Relaxed structures: ScIrBi

One point defect at a time was put into ScIrBi: Ir vacancy; Sc-on-Ir antisite; Ar interstitial. The perfect cell has 24 atoms. Its lattice was held, and the atoms relaxed.

ScIrBi (F-43m), relaxed in PBEsol (GPAW):
{"group": "F-43m", "cell": {"a": 6.398}, "sites": [["Bi", "4b", 0, 0, 0.5], ["Ir", "4d", 0.25, 0.25, 0.75], ["Sc", "4a", 0, 0, 0]]}

A neutral Ir vacancy in ScIrBi (F-43m), 24-atom cell, relaxed in r2SCAN (VASP):
{"group": "F-43m", "cell": {"a": 12.897}, "sites": [["Bi", "16e", 0.1255, 0.1255, 0.3745], ["Bi", "16e", 0.1274, 0.1274, 0.8726], ["Ir", "4c", 0.25, 0.25, 0.25], ["Ir", "24f", 0, 0, 0.2514], ["Sc", "16e", 0.1233, 0.1233, 0.1233], ["Sc", "16e", 0.124, 0.124, 0.624]]}

A neutral Ir vacancy in ScIrBi (F-43m), 24-atom cell, relaxed in PBEsol (GPAW):
{"group": "F-43m", "cell": {"a": 12.795}, "sites": [["Bi", "16e", 0.1255, 0.1255, 0.3745], ["Bi", "16e", 0.1279, 0.1279, 0.8721], ["Ir", "4c", 0.25, 0.25, 0.25], ["Ir", "24f", 0, 0, 0.2512], ["Sc", "16e", 0.1233, 0.1233, 0.1233], ["Sc", "16e", 0.1244, 0.1244, 0.6244]]}

A neutral Sc-on-Ir antisite in ScIrBi (F-43m), 24-atom cell, relaxed in r2SCAN (VASP):
{"group": "F-43m", "cell": {"a": 12.897}, "sites": [["Bi", "16e", 0.1234, 0.1234, 0.8766], ["Bi", "16e", 0.1292, 0.1292, 0.3708], ["Ir", "4c", 0.25, 0.25, 0.25], ["Ir", "24f", 0, 0, 0.2539], ["Sc", "4d", 0.25, 0.25, 0.75], ["Sc", "16e", 0.1109, 0.1109, 0.6109], ["Sc", "16e", 0.1245, 0.1245, 0.1245]]}

A neutral Sc-on-Ir antisite in ScIrBi (F-43m), 24-atom cell, relaxed in PBEsol (GPAW):
{"group": "F-43m", "cell": {"a": 12.795}, "sites": [["Bi", "16e", 0.1233, 0.1233, 0.8767], ["Bi", "16e", 0.1289, 0.1289, 0.3711], ["Ir", "4c", 0.25, 0.25, 0.25], ["Ir", "24f", 0, 0, 0.2533], ["Sc", "4d", 0.25, 0.25, 0.75], ["Sc", "16e", 0.1116, 0.1116, 0.6116], ["Sc", "16e", 0.1247, 0.1247, 0.1247]]}

A neutral Ar interstitial in ScIrBi (F-43m), 24-atom cell, relaxed in r2SCAN (VASP):
{"group": "F-43m", "cell": {"a": 12.897}, "sites": [["Ar", "4a", 0, 0, 0], ["Bi", "16e", 0.127, 0.127, 0.373], ["Bi", "16e", 0.1321, 0.1321, 0.8679], ["Ir", "4c", 0.25, 0.25, 0.25], ["Ir", "4d", 0.25, 0.25, 0.75], ["Ir", "24f", 0, 0, 0.2526], ["Sc", "16e", 0.1209, 0.1209, 0.6209], ["Sc", "16e", 0.1254, 0.1254, 0.1254]]}

A neutral Ar interstitial in ScIrBi (F-43m), 24-atom cell, relaxed in PBEsol (GPAW):
{"group": "F-43m", "cell": {"a": 12.795}, "sites": [["Ar", "4a", 0, 0, 0], ["Bi", "16e", 0.1269, 0.1269, 0.3731], ["Bi", "16e", 0.1317, 0.1317, 0.8683], ["Ir", "4c", 0.25, 0.25, 0.25], ["Ir", "4d", 0.25, 0.25, 0.75], ["Ir", "24f", 0, 0, 0.2521], ["Sc", "16e", 0.1212, 0.1212, 0.6212], ["Sc", "16e", 0.125, 0.125, 0.125]]}
